Relaxed structures: ScFe6Sn6

In ScFe6Sn6, one Sn atom in 18 (site 3 of 3) was replaced by Zn, Ga or Bi. All runs used one cell of 39 atoms, in which the atoms and the lattice relaxed.

ScFe6Sn6 (P6/mmm), spin-polarized, relaxed in PBEsol:
{"group": "P6/mmm", "cell": {"a": 5.281, "c": 8.745}, "sites": [["Fe", "6i", 0, 0.5, 0.2465], ["Sc", "1a", 0, 0, 0], ["Sn", "2c", "1/3", "2/3", 0], ["Sn", "2d", "1/3", "2/3", 0.5], ["Sn", "2e", 0, 0, 0.3318]]}

ScFe6Sn6 (P6/mmm), spin-polarized, relaxed in r2SCAN:
{"group": "P6/mmm", "cell": {"a": 5.368, "c": 8.946}, "sites": [["Fe", "6i", 0, 0.5, 0.2468], ["Sc", "1a", 0, 0, 0], ["Sn", "2c", "1/3", "2/3", 0], ["Sn", "2d", "1/3", "2/3", 0.5], ["Sn", "2e", 0, 0, 0.3321]]}

Zn substituting for Sn (site 3 of 3) in ScFe6Sn6 (P6/mmm), 1 in 18, spin-polarized, relaxed in PBEsol:
{"group": "P6mm", "cell": {"a": 9.106, "c": 8.736}, "sites": [["Fe", "3c", 0, 0.5, 0.2489], ["Fe", "3c", 0, 0.5, 0.7541], ["Fe", "6e", 0.1629, 0.3257, 0.7539], ["Fe", "6e", 0.1675, 0.3349, 0.2464], ["Sc", "1a", 0, 0, 0.9701], ["Sc", "2b", "1/3", "2/3", 0.0045], ["Sn", "1a", 0, 0, 0.3181], ["Sn", "2b", "1/3", "2/3", 0.3362], ["Sn", "2b", "1/3", "2/3", 0.6721], ["Sn", "6d", 0, 0.3299, 0.502], ["Sn", "6d", 0, 0.3341, 0.0003], ["Zn", "1a", 0, 0, 0.6616]]}

Zn substituting for Sn (site 3 of 3) in ScFe6Sn6 (P6/mmm), 1 in 18, spin-polarized, relaxed in r2SCAN (doubtful):
{"group": "P6mm", "cell": {"a": 9.257, "c": 8.954}, "sites": [["Fe", "3c", 0, 0.5, 0.2473], ["Fe", "3c", 0, 0.5, 0.7513], ["Fe", "6e", 0.1641, 0.3283, 0.2469], ["Fe", "6e", 0.1673, 0.3347, 0.7537], ["Sc", "1a", 0, 0, 0.0178], ["Sc", "2b", "1/3", "2/3", 0.9966], ["Sn", "1a", 0, 0, 0.6815], ["Sn", "2b", "1/3", "2/3", 0.3299], ["Sn", "2b", "1/3", "2/3", 0.6646], ["Sn", "6d", 0, 0.3289, 0.4984], ["Sn", "6d", 0, 0.334, 0.0004], ["Zn", "1a", 0, 0, 0.3257]]}

Ga substituting for Sn (site 3 of 3) in ScFe6Sn6 (P6/mmm), 1 in 18, spin-polarized, relaxed in PBEsol:
{"group": "P6mm", "cell": {"a": 9.112, "c": 8.735}, "sites": [["Fe", "3c", 0, 0.5, 0.2464], ["Fe", "3c", 0, 0.5, 0.7527], ["Fe", "6e", 0.163, 0.3261, 0.2472], ["Fe", "6e", 0.1671, 0.3343, 0.7543], ["Ga", "1a", 0, 0, 0.333], ["Sc", "1a", 0, 0, 0.0134], ["Sc", "2b", "1/3", "2/3", 0.9966], ["Sn", "1a", 0, 0, 0.6669], ["Sn", "2b", "1/3", "2/3", 0.329], ["Sn", "2b", "1/3", "2/3", 0.6653], ["Sn", "6d", 0, 0.3313, 0.4994], ["Sn", "6d", 0, 0.3336, 0.0004]]}

Ga substituting for Sn (site 3 of 3) in ScFe6Sn6 (P6/mmm), 1 in 18, spin-polarized, relaxed in r2SCAN:
{"group": "P6mm", "cell": {"a": 9.261, "c": 8.935}, "sites": [["Fe", "3c", 0, 0.5, 0.2474], ["Fe", "3c", 0, 0.5, 0.7525], ["Fe", "6e", 0.1638, 0.3275, 0.2479], ["Fe", "6e", 0.1668, 0.3336, 0.7538], ["Ga", "1a", 0, 0, 0.3266], ["Sc", "1a", 0, 0, 0.0079], ["Sc", "2b", "1/3", "2/3", 0.9978], ["Sn", "1a", 0, 0, 0.6666], ["Sn", "2b", "1/3", "2/3", 0.3305], ["Sn", "2b", "1/3", "2/3", 0.6659], ["Sn", "6d", 0, 0.3309, 0.4995], ["Sn", "6d", 0, 0.3335, 0.0007]]}

Bi substituting for Sn (site 3 of 3) in ScFe6Sn6 (P6/mmm), 1 in 18, spin-polarized, relaxed in PBEsol:
{"group": "P6mm", "cell": {"a": 9.171, "c": 8.751}, "sites": [["Bi", "1a", 0, 0, 0.6644], ["Fe", "3c", 0, 0.5, 0.247], ["Fe", "3c", 0, 0.5, 0.7542], ["Fe", "6e", 0.1664, 0.3328, 0.248], ["Fe", "6e", 0.1688, 0.3377, 0.7548], ["Sc", "1a", 0, 0, 0.9933], ["Sc", "2b", "1/3", "2/3", 0.9987], ["Sn", "1a", 0, 0, 0.3204], ["Sn", "2b", "1/3", "2/3", 0.331], ["Sn", "2b", "1/3", "2/3", 0.6671], ["Sn", "6d", 0, 0.3333, 0.0011], ["Sn", "6d", 0, 0.3348, 0.5003]]}

Bi substituting for Sn (site 3 of 3) in ScFe6Sn6 (P6/mmm), 1 in 18, spin-polarized, relaxed in r2SCAN:
{"group": "P6mm", "cell": {"a": 9.326, "c": 8.98}, "sites": [["Bi", "1a", 0, 0, 0.3372], ["Fe", "3c", 0, 0.5, 0.2458], ["Fe", "3c", 0, 0.5, 0.753], ["Fe", "6e", 0.1667, 0.3334, 0.7521], ["Fe", "6e", 0.1686, 0.3372, 0.2452], ["Sc", "1a", 0, 0, 0.0085], ["Sc", "2b", "1/3", "2/3", 0.0005], ["Sn", "1a", 0, 0, 0.68], ["Sn", "2b", "1/3", "2/3", 0.3326], ["Sn", "2b", "1/3", "2/3", 0.6676], ["Sn", "6d", 0, 0.3333, 0.9989], ["Sn", "6d", 0, 0.3349, 0.4999]]}
